Relaxed structures: As4Se3

Hydrostatic pressure was applied to As4Se3. The atoms and the lattice relaxed at each pressure.

As4Se3 (R-3m), relaxed in vdW-DF-cx (VASP):
{"group": "R-3m", "cell": {"a": 3.798, "c": 37.183}, "sites": [["As", "6c", 0, 0, 0.1489], ["As", "6c", 0, 0, 0.2866], ["Se", "3a", 0, 0, 0], ["Se", "6c", 0, 0, 0.4195]]}

As4Se3 (R-3m), relaxed in r2SCAN+D4 (our DFT code):
{"group": "R-3m", "cell": {"a": 3.748, "c": 39.944}, "sites": [["As", "6c", 0, 0, 0.1503], ["As", "6c", 0, 0, 0.2895], ["Se", "3a", 0, 0, 0], ["Se", "6c", 0, 0, 0.4137]]}

As4Se3 (R-3m), relaxed in LDA (CP2K) (doubtful: it relaxed to a cell whose proportions differ from the given one's by over 8%):
{"group": "R-3m", "cell": {"a": 3.769, "c": 36.232}, "sites": [["As", "6c", 0, 0, 0.1487], ["As", "6c", 0, 0, 0.2862], ["Se", "3a", 0, 0, 0], ["Se", "6c", 0, 0, 0.4206]]}

As4Se3 (R-3m), at 1.5 GPa, relaxed in rVV10 (our DFT code):
{"group": "R-3m", "cell": {"a": 3.853, "c": 37.901}, "sites": [["As", "6c", 0, 0, 0.1493], ["As", "6c", 0, 0, 0.2865], ["Se", "3a", 0, 0, 0], ["Se", "6c", 0, 0, 0.4189]]}

As4Se3 (R-3m), at 3 GPa, relaxed in rVV10 (our DFT code):
{"group": "R-3m", "cell": {"a": 3.833, "c": 37.297}, "sites": [["As", "6c", 0, 0, 0.1491], ["As", "6c", 0, 0, 0.2861], ["Se", "3a", 0, 0, 0], ["Se", "6c", 0, 0, 0.4199]]}

As4Se3 (R-3m), at 4.5 GPa, relaxed in rVV10 (our DFT code):
{"group": "R-3m", "cell": {"a": 3.813, "c": 36.836}, "sites": [["As", "6c", 0, 0, 0.1489], ["As", "6c", 0, 0, 0.2858], ["Se", "3a", 0, 0, 0], ["Se", "6c", 0, 0, 0.4207]]}

As4Se3 (R-3m), at 6 GPa, relaxed in r2SCAN+D3(BJ) (our DFT code):
{"group": "R-3m", "cell": {"a": 3.705, "c": 35.903}, "sites": [["As", "6c", 0, 0, 0.1488], ["As", "6c", 0, 0, 0.2861], ["Se", "3a", 0, 0, 0], ["Se", "6c", 0, 0, 0.4209]]}

As4Se3 (R-3m), at 6 GPa, relaxed in rVV10 (our DFT code):
{"group": "R-3m", "cell": {"a": 3.794, "c": 36.444}, "sites": [["As", "6c", 0, 0, 0.1487], ["As", "6c", 0, 0, 0.2856], ["Se", "3a", 0, 0, 0], ["Se", "6c", 0, 0, 0.4213]]}

As4Se3 (R-3m), at 6 GPa, relaxed in vdW-DF-cx (VASP):
{"group": "R-3m", "cell": {"a": 3.727, "c": 35.371}, "sites": [["As", "6c", 0, 0, 0.148], ["As", "6c", 0, 0, 0.2854], ["Se", "3a", 0, 0, 0], ["Se", "6c", 0, 0, 0.4227]]}

As4Se3 (R-3m), at 6 GPa, relaxed in vdW-DF3-opt1 (Quantum ESPRESSO):
{"group": "R-3m", "cell": {"a": 3.735, "c": 35.489}, "sites": [["As", "6c", 0, 0, 0.1482], ["As", "6c", 0, 0, 0.2855], ["Se", "3a", 0, 0, 0], ["Se", "6c", 0, 0, 0.4224]]}

As4Se3 (R-3m), at 6 GPa, relaxed in r2SCAN+D4 (our DFT code):
{"group": "R-3m", "cell": {"a": 3.709, "c": 36.034}, "sites": [["As", "6c", 0, 0, 0.1489], ["As", "6c", 0, 0, 0.2861], ["Se", "3a", 0, 0, 0], ["Se", "6c", 0, 0, 0.4206]]}

As4Se3 (R-3m), at 6 GPa, relaxed in HSE06+D3(BJ) (VASP):
{"group": "R-3m", "cell": {"a": 3.659, "c": 35.135}, "sites": [["As", "6c", 0, 0, 0.1484], ["As", "6c", 0, 0, 0.2857], ["Se", "3a", 0, 0, 0], ["Se", "6c", 0, 0, 0.4217]]}

As4Se3 (R-3m), at 6 GPa, relaxed in LDA (CP2K):
{"group": "R-3m", "cell": {"a": 3.698, "c": 34.754}, "sites": [["As", "6c", 0, 0, 0.1479], ["As", "6c", 0, 0, 0.2853], ["Se", "3a", 0, 0, 0], ["Se", "6c", 0, 0, 0.4233]]}
